Relaxed structures: BaSbAs

In BaSbAs, every Ba atom was replaced by Sr or La. Each began in the structure of BaSbAs, and the atoms and the lattice relaxed within its symmetry.

BaSbAs (P3m1), relaxed in AM05 (Quantum ESPRESSO):
{"group": "P3m1", "cell": {"a": 4.82, "c": 4.718}, "sites": [["As", "1a", 0, 0, 0.5515], ["Ba", "1b", "1/3", "2/3", 0.0009], ["Sb", "1c", "2/3", "1/3", 0.4698]]}

BaSbAs (P3m1), relaxed in r2SCAN+D3(BJ) (our DFT code):
{"group": "P3m1", "cell": {"a": 4.831, "c": 4.764}, "sites": [["As", "1a", 0, 0, 0.5528], ["Ba", "1b", "1/3", "2/3", 0.0003], ["Sb", "1c", "2/3", "1/3", 0.469]]}

BaSbAs (P3m1), relaxed in optB88-vdW (SIESTA):
{"group": "P3m1", "cell": {"a": 4.931, "c": 4.762}, "sites": [["As", "1a", 0, 0, 0.5612], ["Ba", "1b", "1/3", "2/3", 0.9991], ["Sb", "1c", "2/3", "1/3", 0.4618]]}

SrSbAs (P3m1), unstable to distortion according to a learned potential, relaxed in PBEsol (our DFT code):
{"group": "P3m1", "cell": {"a": 4.766, "c": 4.406}, "sites": [["As", "1a", 0, 0, 0.5617], ["Sb", "1c", "2/3", "1/3", 0.4619], ["Sr", "1b", "1/3", "2/3", 0.9985]]}

SrSbAs (P3m1), unstable to distortion according to a learned potential, relaxed in AM05 (Quantum ESPRESSO):
{"group": "P3m1", "cell": {"a": 4.777, "c": 4.421}, "sites": [["As", "1a", 0, 0, 0.5606], ["Sb", "1c", "2/3", "1/3", 0.4629], ["Sr", "1b", "1/3", "2/3", 0.9986]]}

SrSbAs (P3m1), unstable to distortion according to a learned potential, relaxed in r2SCAN+D3(BJ) (our DFT code):
{"group": "P3m1", "cell": {"a": 4.773, "c": 4.476}, "sites": [["As", "1a", 0, 0, 0.5628], ["Sb", "1c", "2/3", "1/3", 0.4617], ["Sr", "1b", "1/3", "2/3", 0.9976]]}

SrSbAs (P3m1), unstable to distortion according to a learned potential, relaxed in optB88-vdW (SIESTA):
{"group": "P3m1", "cell": {"a": 4.869, "c": 4.482}, "sites": [["As", "1a", 0, 0, 0.5729], ["Sb", "1c", "2/3", "1/3", 0.4535], ["Sr", "1b", "1/3", "2/3", 0.9957]]}

LaSbAs (P-6m2), unstable to distortion according to a learned potential, relaxed in PBEsol (our DFT code):
{"group": "P-6m2", "cell": {"a": 4.77, "c": 4.042}, "sites": [["As", "1f", "2/3", "1/3", 0.5], ["La", "1a", 0, 0, 0], ["Sb", "1d", "1/3", "2/3", 0.5]]}

LaSbAs (P-6m2), unstable to distortion according to a learned potential, relaxed in AM05 (Quantum ESPRESSO):
{"group": "P-6m2", "cell": {"a": 4.782, "c": 4.033}, "sites": [["As", "1f", "2/3", "1/3", 0.5], ["La", "1a", 0, 0, 0], ["Sb", "1d", "1/3", "2/3", 0.5]]}

LaSbAs (P-6m2), unstable to distortion according to a learned potential, relaxed in r2SCAN+D3(BJ) (our DFT code):
{"group": "P-6m2", "cell": {"a": 4.787, "c": 4.105}, "sites": [["As", "1f", "2/3", "1/3", 0.5], ["La", "1a", 0, 0, 0], ["Sb", "1d", "1/3", "2/3", 0.5]]}

LaSbAs (P-6m2), unstable to distortion according to a learned potential, relaxed in optB88-vdW (SIESTA):
{"group": "P-6m2", "cell": {"a": 4.897, "c": 4.09}, "sites": [["As", "1f", "2/3", "1/3", 0.5], ["La", "1a", 0, 0, 0], ["Sb", "1d", "1/3", "2/3", 0.5]]}

SrSbAs (P3m1), held on the lattice of BaSbAs, relaxed in r2SCAN (our DFT code):
{"group": "P3m1", "cell": {"a": 4.855, "c": 4.82}, "sites": [["As", "1a", 0, 0, 0.5697], ["Sb", "1c", "2/3", "1/3", 0.4603], ["Sr", "1b", "1/3", "2/3", 0.9921]]}

SrSbAs (P3m1), held on the lattice of BaSbAs, relaxed in PBEsol (our DFT code):
{"group": "P3m1", "cell": {"a": 4.805, "c": 4.686}, "sites": [["As", "1a", 0, 0, 0.5677], ["Sb", "1c", "2/3", "1/3", 0.4598], ["Sr", "1b", "1/3", "2/3", 0.9947]]}

SrSbAs (P3m1), held on the lattice of BaSbAs, relaxed in AM05 (Quantum ESPRESSO):
{"group": "P3m1", "cell": {"a": 4.82, "c": 4.719}, "sites": [["As", "1a", 0, 0, 0.5676], ["Sb", "1c", "2/3", "1/3", 0.4602], ["Sr", "1b", "1/3", "2/3", 0.9943]]}

SrSbAs (P3m1), held on the lattice of BaSbAs, relaxed in r2SCAN+D3(BJ) (our DFT code):
{"group": "P3m1", "cell": {"a": 4.831, "c": 4.762}, "sites": [["As", "1a", 0, 0, 0.5686], ["Sb", "1c", "2/3", "1/3", 0.4601], ["Sr", "1b", "1/3", "2/3", 0.9934]]}

SrSbAs (P3m1), held on the lattice of BaSbAs, relaxed in optB88-vdW (SIESTA):
{"group": "P3m1", "cell": {"a": 4.931, "c": 4.762}, "sites": [["As", "1a", 0, 0, 0.5778], ["Sb", "1c", "2/3", "1/3", 0.4524], ["Sr", "1b", "1/3", "2/3", 0.9919]]}
